Relaxed structures from a DFT study of Ce on C's site in C (Fd-3m); neutral

They can include metastable forms, forms that only their symmetry keeps from distorting, and reference structures, such as a clean host or a free molecule. Many lattices were held, and may come from another functional.

A supercell with the defect (63 C and 1 Ce atoms), relaxed in r2SCAN:
64
Lattice="0 0 7.1222 0 -7.1222 0 7.1222 0 0" pbc="T T T"
Ce 0.445 -6.677 0.445
C 4.006 -6.677 0.445
C 2.277 -4.844 0.407
C 0.445 -3.116 0.445
C 4.006 -3.116 0.445
C 5.734 -1.388 0.407
C 5.734 -4.845 0.483
C 2.277 -1.388 0.483
C 3.118 -5.794 1.328
C 1.328 -4.004 1.328
C 4.861 -3.971 1.331
C 3.151 -2.261 1.331
C 6.684 -2.228 1.328
C 4.894 -0.438 1.328
C 6.419 -5.529 1.593
C 1.593 -0.703 1.593
C 3.99 -4.892 2.23
C 2.23 -3.132 2.23
C 5.782 -3.101 2.23
C 4.021 -1.34 2.23
C 2.277 -6.715 2.278
C 5.734 -6.639 2.278
C 0.406 -4.845 2.278
C 0.483 -1.388 2.278
C 1.328 -5.794 3.118
C 3.111 -4.011 3.112
C 4.9 -2.222 3.112
C 6.684 -0.438 3.118
C 4.861 -5.791 3.151
C 6.681 -3.971 3.151
C 1.331 -2.261 3.151
C 3.151 -0.441 3.151
C 0.445 -6.677 4.006
C 4.006 -6.677 4.006
C 2.23 -4.892 3.991
C 5.782 -4.892 4.022
C 0.445 -3.116 4.006
C 4.006 -3.116 4.006
C 2.23 -1.34 4.022
C 5.782 -1.34 3.991
C 3.151 -5.791 4.861
C 6.684 -5.794 4.894
C 1.331 -3.971 4.861
C 4.9 -4.011 4.901
C 6.681 -2.261 4.861
C 3.111 -2.222 4.901
C 1.328 -0.438 4.894
C 4.861 -0.441 4.861
C 5.734 -6.715 5.735
C 2.277 -6.639 5.735
C 0.483 -4.844 5.735
C 0.406 -1.388 5.735
C 4.021 -4.892 5.782
C 2.23 -3.101 5.782
C 5.782 -3.132 5.782
C 3.99 -1.34 5.782
C 1.593 -5.529 6.419
C 6.419 -0.703 6.419
C 4.894 -5.794 6.684
C 3.151 -3.971 6.681
C 6.684 -4.004 6.684
C 4.861 -2.261 6.681
C 1.328 -2.228 6.684
C 3.118 -0.438 6.684

A supercell with the defect (215 C and 1 Ce atoms), relaxed in r2SCAN:
216
Lattice="0 0 10.6834 0 -10.6834 0 10.6834 0 0" pbc="T T T"
Ce 0.445 -10.238 0.445
C 4.018 -10.238 0.445
C 7.555 -10.238 0.445
C 5.787 -8.454 0.445
C 2.289 -8.395 0.403
C 0.445 -6.665 0.445
C 4.033 -6.651 0.441
C 7.541 -6.651 0.449
C 2.23 -4.897 0.445
C 5.787 -4.897 0.445
C 9.344 -4.897 0.445
C 0.445 -3.128 0.445
C 4.033 -3.143 0.449
C 7.541 -3.143 0.441
C 9.285 -1.398 0.403
C 5.787 -1.339 0.445
C 9.285 -8.395 0.487
C 2.289 -1.398 0.487
C 3.129 -9.356 1.327
C 6.669 -9.343 1.34
C 1.327 -7.554 1.327
C 4.9 -7.561 1.335
C 8.404 -7.514 1.341
C 3.122 -5.783 1.335
C 6.665 -5.775 1.336
C 10.233 -5.778 1.34
C 1.34 -4.015 1.34
C 4.909 -4.018 1.336
C 8.452 -4.009 1.335
C 3.169 -2.279 1.341
C 6.674 -2.231 1.335
C 10.246 -2.239 1.327
C 4.905 -0.45 1.34
C 8.445 -0.437 1.327
C 9.973 -9.083 1.6
C 1.6 -0.71 1.6
C 5.787 -10.238 2.23
C 4.007 -8.458 2.225
C 7.541 -8.444 2.24
C 2.225 -6.677 2.225
C 5.782 -6.672 2.23
C 9.334 -6.65 2.24
C 0.445 -4.897 2.23
C 4.011 -4.901 2.23
C 7.563 -4.892 2.23
C 2.24 -3.143 2.24
C 5.791 -3.121 2.23
C 9.349 -3.116 2.225
C 4.033 -1.35 2.24
C 7.567 -1.335 2.225
C 2.289 -10.28 2.289
C 9.285 -10.197 2.289
C 0.404 -8.395 2.289
C 0.487 -1.398 2.289
C 1.327 -9.356 3.129
C 4.9 -9.348 3.122
C 3.113 -7.57 3.113
C 6.665 -7.56 3.124
C 1.335 -5.783 3.122
C 4.895 -5.788 3.118
C 8.45 -5.775 3.124
C 3.124 -4.018 3.124
C 6.678 -4.005 3.118
C 10.238 -4.009 3.122
C 4.908 -2.233 3.124
C 8.46 -2.223 3.113
C 6.674 -0.445 3.122
C 10.246 -0.437 3.129
C 8.404 -9.343 3.169
C 10.233 -7.514 3.169
C 1.34 -2.279 3.169
C 3.169 -0.45 3.169
C 0.445 -10.238 4.018
C 4.033 -10.243 4.033
C 7.541 -10.234 4.033
C 2.225 -8.458 4.006
C 5.782 -8.454 4.011
C 9.334 -8.444 4.033
C 0.441 -6.651 4.033
C 4.006 -6.678 4.005
C 7.563 -6.672 4.011
C 2.23 -4.901 4.011
C 5.787 -4.897 4.008
C 9.344 -4.892 4.011
C 0.449 -3.143 4.033
C 4.011 -3.121 4.011
C 7.568 -3.115 4.005
C 2.24 -1.35 4.033
C 5.791 -1.34 4.011
C 9.349 -1.335 4.006
C 3.122 -9.348 4.9
C 6.665 -9.347 4.909
C 10.233 -9.343 4.905
C 1.335 -7.561 4.9
C 4.895 -7.565 4.896
C 8.45 -7.56 4.909
C 3.118 -5.788 4.896
C 6.675 -5.785 4.899
C 10.237 -5.775 4.909
C 1.336 -4.018 4.909
C 4.898 -4.008 4.899
C 8.456 -4.005 4.896
C 3.124 -2.233 4.909
C 6.678 -2.227 4.896
C 10.238 -2.231 4.9
C 1.34 -0.45 4.905
C 4.909 -0.446 4.909
C 8.452 -0.445 4.9
C 2.23 -10.238 5.787
C 5.787 -10.238 5.787
C 9.344 -10.238 5.787
C 0.445 -8.454 5.787
C 4.011 -8.454 5.782
C 7.563 -8.454 5.791
C 2.23 -6.672 5.782
C 5.787 -6.675 5.787
C 9.344 -6.672 5.791
C 0.445 -4.897 5.787
C 4.008 -4.897 5.787
C 7.566 -4.897 5.787
C 2.23 -3.121 5.791
C 5.787 -3.118 5.787
C 9.344 -3.121 5.782
C 0.445 -1.339 5.787
C 4.011 -1.34 5.791
C 7.563 -1.34 5.782
C 1.34 -9.343 6.669
C 4.909 -9.347 6.665
C 8.452 -9.348 6.674
C 3.124 -7.56 6.665
C 6.678 -7.565 6.678
C 10.238 -7.561 6.674
C 1.336 -5.775 6.665
C 4.898 -5.785 6.675
C 8.456 -5.788 6.678
C 3.118 -4.005 6.678
C 6.675 -4.008 6.675
C 10.237 -4.018 6.665
C 1.335 -2.231 6.674
C 4.895 -2.227 6.678
C 8.45 -2.233 6.665
C 3.122 -0.445 6.674
C 6.665 -0.446 6.665
C 10.233 -0.45 6.669
C 4.033 -10.234 7.541
C 7.541 -10.243 7.541
C 2.24 -8.444 7.54
C 0.449 -6.651 7.541
C 0.441 -3.143 7.541
C 9.334 -1.35 7.54
C 0.445 -10.238 7.555
C 5.791 -8.454 7.562
C 9.349 -8.458 7.567
C 4.011 -6.672 7.562
C 7.568 -6.678 7.568
C 2.23 -4.892 7.562
C 5.787 -4.897 7.565
C 9.344 -4.901 7.562
C 4.006 -3.115 7.568
C 7.563 -3.121 7.562
C 2.225 -1.335 7.567
C 5.782 -1.34 7.562
C 10.246 -9.356 8.445
C 3.169 -9.343 8.404
C 1.34 -7.514 8.404
C 10.233 -2.279 8.404
C 8.404 -0.45 8.404
C 1.327 -0.437 8.445
C 6.674 -9.348 8.452
C 4.908 -7.56 8.45
C 8.46 -7.57 8.46
C 3.124 -5.775 8.45
C 6.678 -5.788 8.456
C 10.238 -5.783 8.452
C 1.335 -4.009 8.452
C 4.895 -4.005 8.456
C 8.45 -4.018 8.45
C 3.113 -2.223 8.46
C 6.665 -2.233 8.45
C 4.9 -0.445 8.452
C 9.285 -10.28 9.285
C 2.289 -10.197 9.285
C 5.787 -10.238 9.344
C 7.567 -8.458 9.348
C 0.487 -8.395 9.285
C 4.033 -8.444 9.334
C 2.24 -6.65 9.334
C 5.791 -6.672 9.344
C 9.349 -6.677 9.348
C 0.445 -4.897 9.344
C 4.011 -4.892 9.344
C 7.563 -4.901 9.344
C 2.225 -3.116 9.348
C 5.782 -3.121 9.344
C 9.334 -3.143 9.334
C 0.404 -1.398 9.285
C 4.007 -1.335 9.348
C 7.541 -1.35 9.334
C 1.6 -9.083 9.973
C 9.973 -0.71 9.973
C 8.445 -9.356 10.247
C 4.905 -9.343 10.233
C 6.674 -7.561 10.239
C 10.246 -7.554 10.247
C 3.169 -7.514 10.233
C 1.34 -5.778 10.233
C 4.909 -5.775 10.238
C 8.452 -5.783 10.239
C 3.122 -4.009 10.239
C 6.665 -4.018 10.238
C 10.233 -4.015 10.233
C 8.404 -2.279 10.233
C 1.327 -2.239 10.247
C 4.9 -2.231 10.239
C 3.129 -0.437 10.247
C 6.669 -0.45 10.233

A supercell with the defect (63 C and 1 Ce atoms), relaxed in HSE06 with r2SCAN's correction to the forces for the k-mesh:
64
Lattice="0 0 7.0868 0 -7.0868 0 7.0868 0 0" pbc="T T T"
Ce 0.45 -6.649 0.436
C 3.989 -6.644 0.44
C 2.27 -4.819 0.406
C 0.445 -3.101 0.44
C 3.989 -3.101 0.441
C 5.707 -1.382 0.406
C 5.709 -4.821 0.474
C 2.269 -1.381 0.476
C 3.104 -5.763 1.321
C 1.323 -3.982 1.321
C 4.839 -3.95 1.324
C 3.136 -2.248 1.325
C 6.651 -2.216 1.321
C 4.87 -0.435 1.321
C 6.392 -5.504 1.58
C 1.586 -0.698 1.587
C 3.975 -4.868 2.216
C 2.221 -3.114 2.217
C 5.756 -3.087 2.216
C 4.002 -1.333 2.217
C 2.27 -6.678 2.266
C 5.709 -6.611 2.263
C 0.412 -4.821 2.263
C 0.479 -1.382 2.266
C 1.323 -5.763 3.102
C 4.839 -5.76 3.134
C 3.098 -3.988 3.096
C 6.648 -3.95 3.134
C 1.326 -2.248 3.135
C 4.876 -2.21 3.096
C 3.136 -0.438 3.135
C 6.651 -0.435 3.102
C 0.445 -6.644 3.984
C 3.989 -6.643 3.983
C 2.221 -4.868 3.97
C 5.756 -4.868 3.997
C 0.445 -3.101 3.983
C 3.989 -3.1 3.984
C 2.221 -1.333 3.998
C 5.756 -1.333 3.97
C 3.136 -5.759 4.836
C 1.326 -3.949 4.836
C 6.648 -2.248 4.836
C 4.837 -0.438 4.836
C 6.651 -5.763 4.869
C 4.876 -3.988 4.874
C 3.097 -2.209 4.875
C 1.322 -0.434 4.869
C 5.707 -6.678 5.703
C 2.269 -6.608 5.703
C 0.479 -4.819 5.703
C 0.409 -1.381 5.703
C 4.002 -4.868 5.751
C 2.221 -3.086 5.751
C 5.756 -3.114 5.751
C 3.974 -1.333 5.751
C 1.586 -5.497 6.386
C 6.385 -0.698 6.386
C 4.87 -5.763 6.649
C 6.651 -3.982 6.649
C 3.136 -3.949 6.646
C 4.837 -2.248 6.646
C 1.322 -2.215 6.65
C 3.103 -0.434 6.65

A supercell with the defect (63 C and 1 Ce atoms), relaxed in PBEsol with r2SCAN's correction to the forces for the k-mesh:
64
Lattice="0 0 7.1099 0 -7.1099 0 7.1099 0 0" pbc="T T T"
Ce 0.449 -6.668 0.439
C 4.002 -6.666 0.442
C 2.275 -4.837 0.408
C 0.447 -3.111 0.442
C 4.002 -3.111 0.442
C 5.728 -1.385 0.408
C 5.729 -4.838 0.475
C 2.275 -1.384 0.476
C 3.113 -5.782 1.325
C 1.327 -3.996 1.325
C 4.854 -3.963 1.329
C 3.146 -2.255 1.329
C 6.673 -2.222 1.325
C 4.887 -0.436 1.325
C 6.406 -5.515 1.592
C 1.596 -0.705 1.595
C 3.987 -4.884 2.223
C 2.229 -3.125 2.224
C 5.775 -3.096 2.223
C 4.016 -1.338 2.224
C 2.275 -6.699 2.271
C 5.729 -6.632 2.27
C 0.414 -4.838 2.27
C 0.48 -1.385 2.271
C 1.327 -5.782 3.111
C 4.854 -5.778 3.144
C 3.108 -4.001 3.106
C 6.669 -3.963 3.144
C 1.331 -2.255 3.145
C 4.892 -2.217 3.106
C 3.146 -0.44 3.145
C 6.673 -0.436 3.111
C 0.447 -6.666 3.997
C 4.002 -6.666 3.997
C 2.229 -4.884 3.982
C 5.775 -4.884 4.011
C 0.447 -3.111 3.997
C 4.002 -3.111 3.997
C 2.228 -1.338 4.011
C 5.775 -1.338 3.982
C 3.146 -5.778 4.852
C 6.673 -5.782 4.885
C 1.331 -3.963 4.852
C 4.892 -4.001 4.89
C 6.669 -2.255 4.852
C 3.108 -2.217 4.891
C 1.326 -0.435 4.886
C 4.854 -0.44 4.852
C 5.728 -6.699 5.723
C 2.275 -6.631 5.723
C 0.48 -4.837 5.723
C 0.412 -1.384 5.723
C 4.016 -4.884 5.77
C 2.228 -3.096 5.77
C 5.775 -3.125 5.77
C 3.987 -1.338 5.77
C 1.596 -5.512 6.403
C 6.403 -0.705 6.403
C 4.887 -5.782 6.671
C 3.146 -3.963 6.667
C 6.673 -3.996 6.671
C 4.854 -2.255 6.667
C 1.326 -2.222 6.672
C 3.113 -0.435 6.672
